Computed properties of Ti4ZnSnC2 (P-6m2)

Ti4ZnSnC2 was built from Ti4ZnSiC2 (P-6m2; itself made from Cr2AlC by substitution) by replacing Si by Sn.

How was it computed?
PBE: plane-wave DFT (VASP), gave the structure
PET-OMat-S: machine-learned potential, relaxed for itself
PBEsol: plane-wave DFT (GPAW), relaxed for itself

Computing times, on virtual CPUs of a shared server
Method | k-points | One run
PBE (VASP) | 14×14×3 | not given
PBEsol (GPAW) | 14×14×3 | 3.1 min on 2 CPUs
PET-OMat-S | n/a | under 1 s on 1 CPU
One run is the wall time to compute the 8-atom cell from scratch, at fixed geometry with those k-points, plus any analysis of its bands, orbitals and charges, which differs between methods.

The density of states is a broadened average over interpolated bands, and can be 20% or more from the value at the Fermi level itself. The formation energy's elemental references include diamond-cubic C.

Where are the atoms?
data_Ti4ZnSnC2
_symmetry_space_group_name_H-M 'P-6m2'
_symmetry_Int_Tables_number 187
_cell_length_a 3.122
_cell_length_b 3.122
_cell_length_c 13.747
_cell_angle_alpha 90
_cell_angle_beta 90
_cell_angle_gamma 120
loop_
_atom_site_label
_atom_site_fract_x
_atom_site_fract_y
_atom_site_fract_z
C1 0 0 0.2543
Sn1 0.6667 0.3333 0
Ti1 0.3333 0.6667 0.1719
Ti2 0.6667 0.3333 0.3361
Zn1 0.3333 0.6667 0.5

What does the calculation predict?
Property | PBE | PET-OMat-S | PBEsol
Formation energy (eV/atom) | −0.673 | −0.669 | −0.700
Volume per atom (Å³) | 14.50 | 14.49 | 13.98
Bulk modulus (GPa) | n/a | 122 | n/a
Density of states at E_F (states/eV per atom) | 0.46 | n/a | 0.45

It has no band gap in PBE, and the states at the Fermi level are mainly Ti d.

What is known of its stability?
At 0 K, PET-OMat-S finds no imaginary vibration in a supercell of 32 atoms.